Relaxed structures: Zr2TiPtS8

A uniaxial stress strained Zr2TiPtS8 along [010]. Positive strain is tensile. Indices refer to the conventional cell of the ordered crystal (P2/m). On the hexagonal axes of the simpler crystal in which Ti and Pt aren't told apart, [010] is of the type <11-20>. The atoms and the rest of the lattice relaxed, so that the only stress is the imposed one.

Zr2TiPtS8 (P2/m), +1.2% uniaxial strain along [010], relaxed in HSE06+D3 (VASP):
{"group": "P2/m", "cell": {"a": 6.13, "b": 3.603, "c": 11.605, "beta": 90.53}, "sites": [["Pt", "1e", 0.5, 0.5, 0], ["S", "2m", 0.3324, 0, 0.373], ["S", "2m", 0.3416, 0, 0.8914], ["S", "2n", 0.1672, 0.5, 0.6279], ["S", "2n", 0.1719, 0.5, 0.1127], ["Ti", "1a", 0, 0, 0], ["Zr", "1c", 0, 0, 0.5], ["Zr", "1h", 0.5, 0.5, 0.5]]}

Zr2TiPtS8 (P2/m), +1.2% uniaxial strain along [010], relaxed in rev-vdW-DF2 (VASP):
{"group": "P2/m", "cell": {"a": 6.125, "b": 3.613, "c": 11.255, "beta": 90.64}, "sites": [["Pt", "1e", 0.5, 0.5, 0], ["S", "2m", 0.3322, 0, 0.3677], ["S", "2m", 0.34, 0, 0.8846], ["S", "2n", 0.1671, 0.5, 0.6341], ["S", "2n", 0.1699, 0.5, 0.1193], ["Ti", "1a", 0, 0, 0], ["Zr", "1c", 0, 0, 0.5], ["Zr", "1h", 0.5, 0.5, 0.5]]}

Zr2TiPtS8 (P2/m), +1.2% uniaxial strain along [010], relaxed in r2SCAN+D3(BJ) (VASP):
{"group": "P2/m", "cell": {"a": 6.145, "b": 3.617, "c": 11.33, "beta": 90.59}, "sites": [["Pt", "1e", 0.5, 0.5, 0], ["S", "2m", 0.3322, 0, 0.3699], ["S", "2m", 0.3411, 0, 0.8874], ["S", "2n", 0.1672, 0.5, 0.6315], ["S", "2n", 0.1714, 0.5, 0.1165], ["Ti", "1a", 0, 0, 0], ["Zr", "1c", 0, 0, 0.5], ["Zr", "1h", 0.5, 0.5, 0.5]]}

Zr2TiPtS8 (P2/m), +2.4% uniaxial strain along [010], relaxed in HSE06+D3 (VASP):
{"group": "P2/m", "cell": {"a": 6.115, "b": 3.646, "c": 11.576, "beta": 90.83}, "sites": [["Pt", "1e", 0.5, 0.5, 0], ["S", "2m", 0.3323, 0, 0.3734], ["S", "2m", 0.342, 0, 0.892], ["S", "2n", 0.1673, 0.5, 0.6275], ["S", "2n", 0.1718, 0.5, 0.1125], ["Ti", "1a", 0, 0, 0], ["Zr", "1c", 0, 0, 0.5], ["Zr", "1h", 0.5, 0.5, 0.5]]}

Zr2TiPtS8 (P2/m), +2.4% uniaxial strain along [010], relaxed in rev-vdW-DF2 (VASP):
{"group": "P2/m", "cell": {"a": 6.109, "b": 3.655, "c": 11.225, "beta": 90.94}, "sites": [["Pt", "1e", 0.5, 0.5, 0], ["S", "2m", 0.3322, 0, 0.368], ["S", "2m", 0.3404, 0, 0.8852], ["S", "2n", 0.1671, 0.5, 0.6338], ["S", "2n", 0.1698, 0.5, 0.1191], ["Ti", "1a", 0, 0, 0], ["Zr", "1c", 0, 0, 0.5], ["Zr", "1h", 0.5, 0.5, 0.5]]}

Zr2TiPtS8 (P2/m), +2.4% uniaxial strain along [010], relaxed in r2SCAN+D3(BJ) (VASP):
{"group": "P2/m", "cell": {"a": 6.13, "b": 3.66, "c": 11.299, "beta": 90.9}, "sites": [["Pt", "1e", 0.5, 0.5, 0], ["S", "2m", 0.3321, 0, 0.3703], ["S", "2m", 0.3414, 0, 0.888], ["S", "2n", 0.1673, 0.5, 0.6312], ["S", "2n", 0.1714, 0.5, 0.1163], ["Ti", "1a", 0, 0, 0], ["Zr", "1c", 0, 0, 0.5], ["Zr", "1h", 0.5, 0.5, 0.5]]}

Zr2TiPtS8 (P2/m), +3.6% uniaxial strain along [010], relaxed in HSE06+D3 (VASP):
{"group": "P2/m", "cell": {"a": 6.1, "b": 3.689, "c": 11.545, "beta": 91.15}, "sites": [["Pt", "1e", 0.5, 0.5, 0], ["S", "2m", 0.3322, 0, 0.3737], ["S", "2m", 0.3423, 0, 0.8926], ["S", "2n", 0.1675, 0.5, 0.6272], ["S", "2n", 0.1717, 0.5, 0.1123], ["Ti", "1a", 0, 0, 0], ["Zr", "1c", 0, 0, 0.5], ["Zr", "1h", 0.5, 0.5, 0.5]]}

Zr2TiPtS8 (P2/m), +3.6% uniaxial strain along [010], relaxed in rev-vdW-DF2 (VASP):
{"group": "P2/m", "cell": {"a": 6.093, "b": 3.698, "c": 11.196, "beta": 91.25}, "sites": [["Pt", "1e", 0.5, 0.5, 0], ["S", "2m", 0.3321, 0, 0.3684], ["S", "2m", 0.3407, 0, 0.8858], ["S", "2n", 0.1671, 0.5, 0.6335], ["S", "2n", 0.1698, 0.5, 0.1189], ["Ti", "1a", 0, 0, 0], ["Zr", "1c", 0, 0, 0.5], ["Zr", "1h", 0.5, 0.5, 0.5]]}

Zr2TiPtS8 (P2/m), +3.6% uniaxial strain along [010], relaxed in r2SCAN+D3(BJ) (VASP):
{"group": "P2/m", "cell": {"a": 6.115, "b": 3.703, "c": 11.268, "beta": 91.23}, "sites": [["Pt", "1e", 0.5, 0.5, 0], ["S", "2m", 0.3319, 0, 0.3706], ["S", "2m", 0.3416, 0, 0.8885], ["S", "2n", 0.1674, 0.5, 0.631], ["S", "2n", 0.1715, 0.5, 0.1161], ["Ti", "1a", 0, 0, 0], ["Zr", "1c", 0, 0, 0.5], ["Zr", "1h", 0.5, 0.5, 0.5]]}

Zr2TiPtS8 (P2/m), +3.6% uniaxial strain along [010], other dimensions held, relaxed in HSE06+D3 (VASP):
{"group": "P2/m", "cell": {"a": 6.144, "b": 3.689, "c": 11.632, "beta": 90.25}, "sites": [["Pt", "1e", 0.5, 0.5, 0], ["S", "2m", 0.3352, 0, 0.375], ["S", "2m", 0.3447, 0, 0.894], ["S", "2n", 0.1645, 0.5, 0.6258], ["S", "2n", 0.1695, 0.5, 0.1109], ["Ti", "1a", 0, 0, 0], ["Zr", "1c", 0, 0, 0.5], ["Zr", "1h", 0.5, 0.5, 0.5]]}

Zr2TiPtS8 (P2/m), +3.6% uniaxial strain along [010], other dimensions held, relaxed in rev-vdW-DF2 (VASP):
{"group": "P2/m", "cell": {"a": 6.141, "b": 3.698, "c": 11.286, "beta": 90.35}, "sites": [["Pt", "1e", 0.5, 0.5, 0], ["S", "2m", 0.3351, 0, 0.3698], ["S", "2m", 0.3432, 0, 0.8873], ["S", "2n", 0.1642, 0.5, 0.6318], ["S", "2n", 0.1677, 0.5, 0.1174], ["Ti", "1a", 0, 0, 0], ["Zr", "1c", 0, 0, 0.5], ["Zr", "1h", 0.5, 0.5, 0.5]]}

Zr2TiPtS8 (P2/m), +3.6% uniaxial strain along [010], other dimensions held, relaxed in r2SCAN+D3(BJ) (VASP):
{"group": "P2/m", "cell": {"a": 6.161, "b": 3.703, "c": 11.361, "beta": 90.3}, "sites": [["Pt", "1e", 0.5, 0.5, 0], ["S", "2m", 0.335, 0, 0.372], ["S", "2m", 0.3442, 0, 0.89], ["S", "2n", 0.1644, 0.5, 0.6294], ["S", "2n", 0.1692, 0.5, 0.1147], ["Ti", "1a", 0, 0, 0], ["Zr", "1c", 0, 0, 0.5], ["Zr", "1h", 0.5, 0.5, 0.5]]}
